Relaxed structures: Ta3HfO8

The Hf and Ta atoms of Ta3HfO8 were arranged in different patterns on the sites that they share. All patterns used one cell of 24 atoms with 8 of these sites, and the atoms and the lattice relaxed.

Ta3HfO8 (P2/c), relaxed in PBEsol:
{"group": "P2/c", "cell": {"a": 6.14, "b": 6.923, "c": 6.117, "beta": 109.29}, "sites": [["Hf", "2e", 0, 0.1195, 0.25], ["O", "4g", 0.1259, 0.3749, 0.1224], ["O", "4g", 0.1281, 0.1294, 0.6256], ["O", "4g", 0.3621, 0.3599, 0.8855], ["O", "4g", 0.3798, 0.1252, 0.3738], ["Ta", "2e", 0, 0.3893, 0.75], ["Ta", "2f", 0.5, 0.13, 0.75], ["Ta", "2f", 0.5, 0.4006, 0.25]]}

Ta3HfO8 (Cmmm), relaxed in r2SCAN:
{"group": "Cmmm", "cell": {"a": 7.096, "b": 9.93, "c": 3.53}, "sites": [["Hf", "2b", 0, 0.5, 0], ["O", "4j", 0, 0.1282, 0.5], ["O", "4j", 0, 0.3722, 0.5], ["O", "8p", 0.2473, 0.1274, 0], ["Ta", "2a", 0, 0, 0], ["Ta", "4f", 0.25, 0.25, 0.5]]}

Ta3HfO8 (Pmmm), relaxed in r2SCAN:
{"group": "Pmmm", "cell": {"a": 3.544, "b": 4.955, "c": 7.081}, "sites": [["Hf", "1e", 0, 0.5, 0], ["O", "2o", 0.5, 0.2424, 0], ["O", "2p", 0.5, 0.2494, 0.5], ["O", "4u", 0, 0.2453, 0.2521], ["Ta", "1g", 0, 0.5, 0.5], ["Ta", "2s", 0.5, 0, 0.254]]}
